Magnetic moments of KNi2In9 (P6/mmm)

The starting structure is Materials Project mp-569886.

Method
VASP relaxed the atoms and the lattice in PBE, with PBE PAW potentials (K_sv, Ni_pv, In_d), a 520 eV cutoff, Gaussian smearing of 0.1 eV and 4×4×6 k-points along the computed cell's own vectors. The spins are collinear and spin–orbit coupling is left out, so no moment has an orbital part. An atom's moment is the part within a sphere round it, so the atoms' moments needn't add up to the cell's.

Computing times, on virtual CPUs of a shared Intel Xeon server
Method | k-points | Work | Runs | Total CPU time
PBE (VASP) | 4×4×6 | 1 cell of 12 atoms, relaxed | 7 | 6.5 h
A total includes any relaxation, mostly from another method's geometry, and further runs for band edges, spin states, other properties or references, whose cells and meshes can differ.

The PBE formation energy is against the pure elements, each relaxed by the same method, and has no fitted corrections. In a test on known compounds, such values lay typically 0.05 eV per atom from measured enthalpies, and over 0.18 in one case of ten. It doesn't show whether the crystal is stable against other compounds.

Structure
The crystal is hexagonal, P6/mmm (No. 191), with a = 8.874 Å, c = 4.376 Å. These and the sites are of the conventional cell, and the computed one has 12 atoms.

Element | Site | Position | Spin moment in PBE (μB)
K | 1a | 0, 0, 0 | 0.00
Ni | 2c | 1/3, 2/3, 0 | 0.00
In | 6m | 0.2086, 0.4173, 1/2 | 0.00
In | 3f | 0, 1/2, 0 | 0.00

Results
Property | Method and value
Net spin moment of the 12-atom cell | PBE gives 0.00 μB
Formation energy | PBE gives −0.128 eV/atom
Volume | PBE gives 24.87 Å³ per atom

In PBE the state given has no atom with a moment of 0.1 μB or more, and no gap or one of under 0.1 eV. Its spins started with sizes of 1.5 μB on Ni. The crystal was first relaxed from a start with parallel spins, and two other patterns of signs were then tried at that geometry. Both ended with much the same moments as the first. An order that wasn't tried may lie lower. The relaxation kept the symmetry of the atoms and their starting spins. Any distortions of under 0.02 Å were then averaged out.

Experiment
The measured lattice constant a is 8.7915 Å at 293 K (Lei et al., 2009), while PBE gives 8.874 Å. The measured lattice constant c is 4.238 Å at 293 K (Lei et al., 2009), while PBE gives 4.376 Å.